Relaxed structures: TiSn3S6Se2

One point defect at a time was put into TiSn3S6Se2: S vacancy (site 1 of 3); Se vacancy; Ti interstitial. The perfect cell has 36 atoms. Its lattice was held, and the atoms relaxed.

TiSn3S6Se2 (P-3m1), relaxed in rVV10:
{"group": "P-3m1", "cell": {"a": 3.722, "c": 23.546}, "sites": [["S", "2d", "1/3", "2/3", 0.4447], ["S", "2d", "1/3", "2/3", 0.6759], ["S", "2d", "1/3", "2/3", 0.9363], ["Se", "2d", "1/3", "2/3", 0.1895], ["Sn", "1a", 0, 0, 0], ["Sn", "2c", 0, 0, 0.2603], ["Ti", "1b", 0, 0, 0.5]]}

A neutral S vacancy (site 1 of 3) in TiSn3S6Se2 (P-3m1), 36-atom cell, relaxed in rVV10:
35
Lattice="5.5826 3.2231 0 5.5826 -3.2231 0 0 0 -23.5457" pbc="T T T"
Sn 3.939 -0.164 -23.314
Sn 5.37 3.059 -23.314
S 7.446 1.893 -22.38
S 5.725 -1.255 -21.977
S 3.583 1.969 -21.978
Se 1.859 0.9 -19.086
Se 5.588 0.912 -19.096
Se 9.295 0.912 -19.097
Sn 3.72 -0.159 -17.426
Sn 7.441 -0.153 -17.427
Sn 5.579 3.064 -17.427
S 5.581 -1.225 -15.925
S 3.719 2 -15.926
S 7.44 1.997 -15.918
S 3.708 -2.128 -13.074
S 1.852 1.039 -13.068
S 5.585 1.095 -13.066
Ti 3.721 0.157 -11.878
Ti 5.492 -3.075 -11.809
Ti 7.419 0.155 -11.6
S 5.594 -1.047 -10.458
S 9.304 -1.038 -10.459
S 1.871 -1.054 -10.438
S 3.747 -1.955 -7.599
S 7.457 -1.989 -7.613
S 5.585 1.268 -7.6
Sn 5.602 -3.031 -6.088
Sn 3.73 0.192 -6.089
Sn 7.457 0.188 -6.131
Se 1.874 -0.885 -4.413
Se 5.627 -0.87 -4.441
Se 9.287 -0.871 -4.442
S 4.096 -1.994 -1.545
S 5.213 1.229 -1.544
Sn 7.446 -0.213 -0.662

A neutral Se vacancy in TiSn3S6Se2 (P-3m1), 36-atom cell, relaxed in rVV10:
35
Lattice="5.5826 3.2231 0 5.5826 -3.2231 0 0 0 -23.5457" pbc="T T T"
S 5.559 -1.29 -22.057
S 3.689 1.91 -22.073
S 7.43 1.911 -22.073
Se 1.835 1.036 -19.1
Se 5.557 1.038 -19.1
Se 9.278 1.036 -19.1
Sn 3.695 -0.026 -17.433
Sn 7.417 -0.027 -17.432
Sn 5.556 3.196 -17.431
S 5.555 -1.09 -15.93
S 3.696 2.133 -15.929
S 7.416 2.134 -15.929
S 3.671 -1.957 -13.07
S 7.427 -1.98 -13.085
S 5.573 1.246 -13.068
Ti 7.469 0.041 -11.888
Ti 3.822 0.095 -11.831
Ti 5.624 -3.141 -11.582
S 5.583 -0.89 -10.46
S 9.294 -0.889 -10.463
S 1.85 -0.859 -10.447
S 3.803 -1.927 -7.669
S 7.339 -1.926 -7.669
S 5.57 1.415 -7.361
Sn 3.563 0.202 -6.341
Sn 7.578 0.202 -6.341
Sn 5.57 -2.908 -5.468
Se 3.454 1.972 -4.371
Se 7.687 1.973 -4.373
S 1.809 0.829 -1.517
S 5.561 0.829 -1.536
S 9.311 0.828 -1.516
Sn 3.706 -0.239 -0.031
Sn 7.413 -0.239 -0.031
Sn 5.56 2.987 0.001

A neutral Ti interstitial in TiSn3S6Se2 (P-3m1), 36-atom cell, relaxed in rVV10:
37
Lattice="5.5826 3.2231 0 5.5826 -3.2231 0 0 0 -23.5457" pbc="T T T"
S 5.483 -1.127 -21.869
S 1.861 -0.955 -21.868
S 3.821 2.096 -21.869
Ti 7.443 0.005 -21.198
Se 7.443 -2.077 -19.175
Se 5.645 1.038 -19.177
Se 9.242 1.038 -19.177
Sn 0 0 -17.468
Sn 3.722 0 -17.468
Sn 7.443 0 -17.35
S 5.539 -1.099 -15.945
S 1.861 -1.026 -15.944
S 3.765 2.124 -15.945
S 7.443 -2.125 -13.155
S 5.59 1.074 -13.138
S 9.297 1.074 -13.138
Ti 7.443 -0.096 -11.997
Ti 3.764 -0.108 -11.75
Ti 5.54 3.115 -11.75
S 5.585 -1.069 -10.527
S 9.302 -1.069 -10.527
S 1.861 -1.013 -10.532
S 3.721 -2.13 -7.725
S 7.443 -2.128 -7.725
S 5.583 1.093 -7.725
Sn 5.582 -3.205 -6.221
Sn 3.722 0.018 -6.221
Sn 7.443 0.018 -6.224
Se 1.861 -1.06 -4.553
Se 5.586 -1.055 -4.552
Se 9.301 -1.055 -4.552
S 3.78 -2.109 -1.664
S 1.861 1.013 -1.664
S 5.524 1.114 -1.664
Sn 7.443 0.006 -0.474
Sn 5.583 -3.218 -0.059
Sn 3.722 0.005 -0.059
